Relaxed structures: Al2TiO5

A uniaxial stress strained Al2TiO5 along [010]. Positive strain is tensile. Indices refer to the conventional cell of the ordered crystal (Cmc21). The atoms and the rest of the lattice relaxed, so that the only stress is the imposed one.

Al2TiO5 (Cmc21), relaxed in PBEsol (VASP):
{"group": "Cmc2_1", "cell": {"a": 3.633, "b": 9.451, "c": 9.534}, "sites": [["Al", "4a", 0, 0.1421, 0.0685], ["Al", "4a", 0, 0.1902, 0.746], ["O", "4a", 0, 0.0444, 0.6197], ["O", "4a", 0, 0.0575, 0.8876], ["O", "4a", 0, 0.2461, 0.2459], ["O", "4a", 0, 0.3075, 0.574], ["O", "4a", 0, 0.3159, 0.9201], ["Ti", "4a", 0, 0.1278, 0.4382]]}

Al2TiO5 (Cmc21), +1% uniaxial strain along [010], relaxed in PBEsol (VASP):
{"group": "Cmc2_1", "cell": {"a": 3.618, "b": 9.545, "c": 9.526}, "sites": [["Al", "4a", 0, 0.1416, 0.069], ["Al", "4a", 0, 0.1898, 0.7462], ["O", "4a", 0, 0.0441, 0.62], ["O", "4a", 0, 0.0582, 0.8882], ["O", "4a", 0, 0.246, 0.2459], ["O", "4a", 0, 0.3061, 0.5735], ["O", "4a", 0, 0.3166, 0.9191], ["Ti", "4a", 0, 0.1263, 0.4382]]}

Al2TiO5 (Cmc21), +2% uniaxial strain along [010], relaxed in PBEsol (VASP):
{"group": "Cmc2_1", "cell": {"a": 3.603, "b": 9.64, "c": 9.517}, "sites": [["Al", "4a", 0, 0.1411, 0.0696], ["Al", "4a", 0, 0.1895, 0.7464], ["O", "4a", 0, 0.0439, 0.6203], ["O", "4a", 0, 0.059, 0.8888], ["O", "4a", 0, 0.2458, 0.2459], ["O", "4a", 0, 0.3047, 0.573], ["O", "4a", 0, 0.3178, 0.9178], ["Ti", "4a", 0, 0.1247, 0.4382]]}

Al2TiO5 (Cmc21), +3% uniaxial strain along [010], relaxed in PBEsol (VASP):
{"group": "Cmc2_1", "cell": {"a": 3.589, "b": 9.734, "c": 9.51}, "sites": [["Al", "4a", 0, 0.1407, 0.0703], ["Al", "4a", 0, 0.1893, 0.7466], ["O", "4a", 0, 0.0436, 0.6208], ["O", "4a", 0, 0.0601, 0.8896], ["O", "4a", 0, 0.2457, 0.2458], ["O", "4a", 0, 0.3032, 0.5724], ["O", "4a", 0, 0.3193, 0.9163], ["Ti", "4a", 0, 0.1229, 0.4382]]}

Al2TiO5 (Cmc21), +3% uniaxial strain along [010], other dimensions held, relaxed in PBEsol (VASP):
{"group": "Cmc2_1", "cell": {"a": 3.633, "b": 9.734, "c": 9.534}, "sites": [["Al", "4a", 0, 0.1411, 0.07], ["Al", "4a", 0, 0.1898, 0.7466], ["O", "4a", 0, 0.0441, 0.6202], ["O", "4a", 0, 0.0595, 0.8895], ["O", "4a", 0, 0.2455, 0.2457], ["O", "4a", 0, 0.3036, 0.573], ["O", "4a", 0, 0.3189, 0.917], ["Ti", "4a", 0, 0.124, 0.4381]]}
